Relaxed structures: WMo3N4

In WMo3N4, every Mo atom was replaced by Ti, V or Ru. Each began in the structure of WMo3N4, and the atoms and the lattice relaxed within its symmetry.

WMo3N4 (Cmm2), relaxed in r2SCAN (our DFT code):
{"group": "Cmm2", "cell": {"a": 5.706, "b": 5.718, "c": 4.956}, "sites": [["Mo", "2a", 0, 0, 0.5028], ["Mo", "4e", 0, 0.2485, 0.9972], ["N", "4c", 0.25, 0.25, 0.3359], ["N", "4d", 0.2437, 0.5, 0.8306], ["W", "2b", 0, 0.5, 0.5031]]}

WMo3N4 (Cmm2), relaxed in OFR2 (VASP):
{"group": "Cmm2", "cell": {"a": 5.703, "b": 5.713, "c": 4.951}, "sites": [["Mo", "2a", 0, 0, 0.5023], ["Mo", "4e", 0, 0.2486, 0.9976], ["N", "4c", 0.25, 0.25, 0.3352], ["N", "4d", 0.245, 0.5, 0.8313], ["W", "2b", 0, 0.5, 0.5026]]}

WMo3N4 (Cmm2), relaxed in HSE06 (our DFT code):
{"group": "Cmm2", "cell": {"a": 5.675, "b": 5.679, "c": 4.918}, "sites": [["Mo", "2a", 0, 0, 0.4894], ["Mo", "4d", 0.2435, 0, 0.0082], ["N", "4c", 0.25, 0.25, 0.6653], ["N", "4e", 0, 0.2579, 0.1675], ["W", "2b", 0, 0.5, 0.4953]]}

WMo3N4 (Cmm2), relaxed in HSE12+SOC (our DFT code):
{"group": "Cmm2", "cell": {"a": 5.666, "b": 5.682, "c": 4.904}, "sites": [["Mo", "2a", 0, 0, 0.4857], ["Mo", "4d", 0.241, 0, 0.0104], ["N", "4c", 0.25, 0.25, 0.6658], ["N", "4e", 0, 0.2591, 0.1669], ["W", "2b", 0, 0.5, 0.4946]]}

WTi3N4 (Cmm2), relaxed in r2SCAN (our DFT code):
{"group": "Cmm2", "cell": {"a": 5.469, "b": 5.735, "c": 4.982}, "sites": [["N", "4c", 0.25, 0.25, 0.3331], ["N", "4d", 0.2469, 0.5, 0.8322], ["Ti", "2a", 0, 0, 0.5111], ["Ti", "4e", 0, 0.2595, 0.9946], ["W", "2b", 0, 0.5, 0.5024]]}

WTi3N4 (Cmm2), relaxed in HSE06 (our DFT code):
{"group": "Cmm2", "cell": {"a": 5.449, "b": 5.714, "c": 4.96}, "sites": [["N", "4c", 0.25, 0.25, 0.3326], ["N", "4d", 0.2459, 0.5, 0.8324], ["Ti", "2a", 0, 0, 0.5157], ["Ti", "4e", 0, 0.2621, 0.9929], ["W", "2b", 0, 0.5, 0.5019]]}

WV3N4 (Cmm2), relaxed in r2SCAN (our DFT code):
{"group": "Cmm2", "cell": {"a": 5.369, "b": 5.544, "c": 4.798}, "sites": [["N", "4c", 0.25, 0.25, 0.3303], ["N", "4d", 0.2491, 0, 0.8362], ["V", "2a", 0, 0, 0.5016], ["V", "4e", 0, 0.2484, 0.9984], ["W", "2b", 0, 0.5, 0.5019]]}

WV3N4 (Cmm2), relaxed in OFR2 (VASP):
{"group": "Cmm2", "cell": {"a": 5.371, "b": 5.54, "c": 4.793}, "sites": [["N", "4c", 0.25, 0.25, 0.3293], ["N", "4d", 0.2483, 0, 0.8371], ["V", "2a", 0, 0, 0.5014], ["V", "4e", 0, 0.2484, 0.9986], ["W", "2b", 0, 0.5, 0.5019]]}

WV3N4 (Cmm2), relaxed in HSE06 (our DFT code):
{"group": "Cmm2", "cell": {"a": 5.331, "b": 5.507, "c": 4.763}, "sites": [["N", "4c", 0.25, 0.25, 0.3299], ["N", "4d", 0.2486, 0, 0.8367], ["V", "2a", 0, 0, 0.5017], ["V", "4e", 0, 0.2479, 0.9984], ["W", "2b", 0, 0.5, 0.5018]]}

WV3N4 (Cmm2), relaxed in HSE12+SOC (our DFT code):
{"group": "Cmm2", "cell": {"a": 5.322, "b": 5.494, "c": 4.752}, "sites": [["N", "4c", 0.25, 0.25, 0.3298], ["N", "4d", 0.2486, 0, 0.8368], ["V", "2a", 0, 0, 0.5018], ["V", "4e", 0, 0.2478, 0.9984], ["W", "2b", 0, 0.5, 0.5017]]}

WRu3N4 (Cmm2), unstable to distortion according to a learned potential, relaxed in r2SCAN (our DFT code):
{"group": "Cmm2", "cell": {"a": 5.297, "b": 5.409, "c": 6.416}, "sites": [["N", "4c", 0.25, 0.25, 0.4486], ["N", "4d", 0.2365, 0.5, 0.8264], ["Ru", "2a", 0, 0, 0.3164], ["Ru", "4e", 0, 0.245, 0.947], ["W", "2b", 0, 0.5, 0.5729]]}

WRu3N4 (Cmm2), unstable to distortion according to a learned potential, relaxed in HSE06 (our DFT code):
{"group": "Cmm2", "cell": {"a": 5.258, "b": 5.364, "c": 6.423}, "sites": [["N", "4c", 0.25, 0.25, 0.4498], ["N", "4d", 0.2361, 0.5, 0.8264], ["Ru", "2a", 0, 0, 0.3161], ["Ru", "4e", 0, 0.2458, 0.9451], ["W", "2b", 0, 0.5, 0.5748]]}

WTi3N4 (Cmm2), held on the lattice of WMo3N4, relaxed in PBEsol (our DFT code):
{"group": "Cmm2", "cell": {"a": 5.672, "b": 5.689, "c": 4.93}, "sites": [["N", "4c", 0.25, 0.25, 0.3347], ["N", "4d", 0.2443, 0.5, 0.8309], ["Ti", "2a", 0, 0, 0.509], ["Ti", "4e", 0, 0.257, 0.9958], ["W", "2b", 0, 0.5, 0.5015]]}

WTi3N4 (Cmm2), held on the lattice of WMo3N4, relaxed in r2SCAN (our DFT code):
{"group": "Cmm2", "cell": {"a": 5.706, "b": 5.718, "c": 4.956}, "sites": [["N", "4c", 0.25, 0.25, 0.3339], ["N", "4d", 0.2439, 0.5, 0.8311], ["Ti", "2a", 0, 0, 0.5135], ["Ti", "4e", 0, 0.2608, 0.9943], ["W", "2b", 0, 0.5, 0.501]]}

WTi3N4 (Cmm2), held on the lattice of WMo3N4, relaxed in HSE06 (our DFT code):
{"group": "Cmm2", "cell": {"a": 5.675, "b": 5.676, "c": 4.919}, "sites": [["N", "4c", 0.25, 0.25, 0.6667], ["N", "4e", 0, 0.257, 0.1686], ["Ti", "2a", 0, 0, 0.4821], ["Ti", "4d", 0.2371, 0.5, 0.0071], ["W", "2b", 0, 0.5, 0.4998]]}
